Relaxed structures: Ta2NbSbO10

Biaxial strain was applied to Ta2NbSbO10 in the (010) plane. Positive strain is tensile. Indices refer to the conventional cell of the ordered crystal (Pm). The atoms and the rest of the lattice relaxed, so that the only stress is the imposed one.

Ta2NbSbO10 (Pm), +1.5% biaxial strain in the (010) plane, relaxed in PBEsol (VASP):
{"group": "Pm", "cell": {"a": 5.346, "b": 3.543, "c": 12.623, "beta": 90.22}, "sites": [["Nb", "1b", 0.3495, 0.5, 0.3554], ["O", "1a", 0.018, 0, 0.6302], ["O", "1a", 0.4804, 0, 0.3711], ["O", "1a", 0.4983, 0, 0.8689], ["O", "1a", 0.9845, 0, 0.1293], ["O", "1b", 0.056, 0.5, 0.284], ["O", "1b", 0.245, 0.5, 0.5013], ["O", "1b", 0.4633, 0.5, 0.7106], ["O", "1b", 0.5569, 0.5, 0.2166], ["O", "1b", 0.7375, 0.5, 0.9999], ["O", "1b", 0.9662, 0.5, 0.7885], ["Sb", "1b", 0.6457, 0.5, 0.851], ["Ta", "1b", 0.1479, 0.5, 0.6487], ["Ta", "1b", 0.8508, 0.5, 0.1444]]}

Ta2NbSbO10 (Pm), +3% biaxial strain in the (010) plane, relaxed in PBEsol (VASP):
{"group": "Pm", "cell": {"a": 5.425, "b": 3.555, "c": 12.81, "beta": 90.22}, "sites": [["Nb", "1b", 0.3378, 0.5, 0.355], ["O", "1a", 0.0337, 0, 0.6312], ["O", "1a", 0.4647, 0, 0.3685], ["O", "1a", 0.5151, 0, 0.8678], ["O", "1a", 0.969, 0, 0.132], ["O", "1b", 0.0512, 0.5, 0.2826], ["O", "1b", 0.2465, 0.5, 0.5013], ["O", "1b", 0.4648, 0.5, 0.7136], ["O", "1b", 0.5521, 0.5, 0.2179], ["O", "1b", 0.7402, 0.5, 0.9999], ["O", "1b", 0.9691, 0.5, 0.7853], ["Sb", "1b", 0.6576, 0.5, 0.8509], ["Ta", "1b", 0.1587, 0.5, 0.6488], ["Ta", "1b", 0.8394, 0.5, 0.1452]]}

Ta2NbSbO10 (Pm), +4.5% biaxial strain in the (010) plane, relaxed in PBEsol (VASP):
{"group": "Pm", "cell": {"a": 5.504, "b": 3.564, "c": 12.996, "beta": 90.22}, "sites": [["Nb", "1b", 0.3283, 0.5, 0.355], ["O", "1a", 0.0466, 0, 0.6321], ["O", "1a", 0.4518, 0, 0.3664], ["O", "1a", 0.5292, 0, 0.8668], ["O", "1a", 0.9564, 0, 0.1341], ["O", "1b", 0.0491, 0.5, 0.2813], ["O", "1b", 0.2473, 0.5, 0.5014], ["O", "1b", 0.4643, 0.5, 0.7164], ["O", "1b", 0.55, 0.5, 0.2192], ["O", "1b", 0.7418, 0.5, 0.9999], ["O", "1b", 0.9703, 0.5, 0.7824], ["Sb", "1b", 0.6673, 0.5, 0.8508], ["Ta", "1b", 0.1672, 0.5, 0.6488], ["Ta", "1b", 0.8303, 0.5, 0.1456]]}

Ta2NbSbO10 (Pm), +4.5% biaxial strain in the (010) plane, other dimensions held, relaxed in PBEsol (VASP):
{"group": "Pm", "cell": {"a": 5.504, "b": 3.53, "c": 12.996, "beta": 90.22}, "sites": [["Nb", "1b", 0.3322, 0.5, 0.3553], ["O", "1a", 0.0369, 0, 0.6308], ["O", "1a", 0.4607, 0, 0.3678], ["O", "1a", 0.5204, 0, 0.8683], ["O", "1a", 0.9653, 0, 0.1328], ["O", "1b", 0.0535, 0.5, 0.2813], ["O", "1b", 0.2478, 0.5, 0.5015], ["O", "1b", 0.4598, 0.5, 0.7164], ["O", "1b", 0.5543, 0.5, 0.2192], ["O", "1b", 0.742, 0.5, 0.9999], ["O", "1b", 0.9664, 0.5, 0.7827], ["Sb", "1b", 0.6635, 0.5, 0.851], ["Ta", "1b", 0.1633, 0.5, 0.6482], ["Ta", "1b", 0.8338, 0.5, 0.1449]]}
